Magnetic moments of YNi3Al4O12 (Im-3)

The starting structure is that of YCo4Cu3O12 (Im-3), with Cu replaced by Ni, and Co replaced by Al.

VASP relaxed the atoms and the lattice in PBE+U, with PBE PAW potentials (O, Al, Ni_pv, Y_sv), a 520 eV cutoff, Gaussian smearing of 0.05 eV, U = 6.2 eV on Ni d and 5×5×5 k-points along the computed cell's own vectors. r2SCAN was run once at that geometry, with no U, from the same starting spins. The spins are collinear and spin–orbit coupling is left out, so no moment has an orbital part. An atom's moment is the part within a sphere round it, so the atoms' moments needn't add up to the cell's. In a test, such moments on V to Ni lay typically 0.2 to 0.4 μB from measured ordered moments. In a test, a search of spin orders like the one below ended with antiparallel spins for three in four known antiferromagnets, and with parallel ones for seven in eight ferromagnets.

Computing times, on virtual CPUs of a shared server
Method | k-points | Work | Runs | Total CPU time
PBE+U (VASP) | 5×5×5 | 1 cell of 20 atoms, relaxed | 8 | 3 h
r2SCAN (VASP) | 5×5×5 | 1 cell of 20 atoms, fixed geometry | 1 | 37 min
A total includes any relaxation, mostly from another method's geometry, and further runs for band edges, spin states, other properties or references, whose cells and meshes can differ.

The PBE+U formation energy is against the pure elements, each relaxed by the same method but with no U on Ni. It includes the fitted corrections of Wang et al. (2021) that the Materials Project uses: −0.687 eV for each O and −2.541 eV for each Ni. In a test on known compounds, such values lay typically 0.05 eV per atom from measured enthalpies, and over 0.18 in one case of ten. It doesn't show whether the crystal is stable against other compounds.

The crystal is cubic (Im-3). Its 20-atom cell in fractional coordinates:
a, b, c = 6.215, 6.215, 6.215 Å; α, β, γ = 109.47°, 109.47°, 109.47°
O 0.3044 0.1269 0.8225
O 0.6956 0.8731 0.1775
O 0.6956 0.518 0.8225
O 0.482 0.1775 0.3044
O 0.1775 0.3044 0.482
O 0.8225 0.3044 0.1269
O 0.8731 0.1775 0.6956
O 0.8225 0.6956 0.518
O 0.3044 0.482 0.1775
O 0.518 0.8225 0.6956
O 0.1775 0.6956 0.8731
O 0.1269 0.8225 0.3044
Al 0 0 0.5
Al 0 0.5 0
Al 0.5 0 0
Al 0.5 0.5 0.5
Ni 0 0.5 0.5
Ni 0.5 0 0.5
Ni 0.5 0.5 0
Y 0 0 0

Spin moments in μB, in the same order of atoms:
PBE+U: 0.06 0.06 0.06 −0.05 −0.07 −0.07 −0.05 −0.07 0.06 −0.05 −0.07 −0.05 0.00 0.00 0.00 0.00 1.22 1.22 −1.22 0.01
r2SCAN: 0.05 0.05 0.05 0.01 −0.05 −0.05 0.01 −0.05 0.05 0.01 −0.05 0.01 0.00 0.00 0.00 0.00 0.93 0.95 −0.94 0.01

Property | Method and value
Net spin moment of the 20-atom cell | PBE+U gives 1.00 μB, r2SCAN gives 1.00 μB
Formation energy | PBE+U gives −2.554 eV/atom
Volume | PBE+U gives 9.24 Å³ per atom

In PBE+U the state given has antiparallel spins that don't cancel, and a gap at the computed k-points. Its spins started with sizes of 1 μB on Ni. The crystal was first relaxed from a start with parallel spins, and one other pattern of signs was then tried at that geometry. That lay 2 meV per atom of Ni below the first state, so it was relaxed in its turn and is the one given. The first had parallel spins, with a net moment of 3.00 μB for this cell. So small a difference leaves the true order open. The relaxation kept the symmetry of the atoms and their starting spins. Any distortions of under 0.02 Å were then averaged out.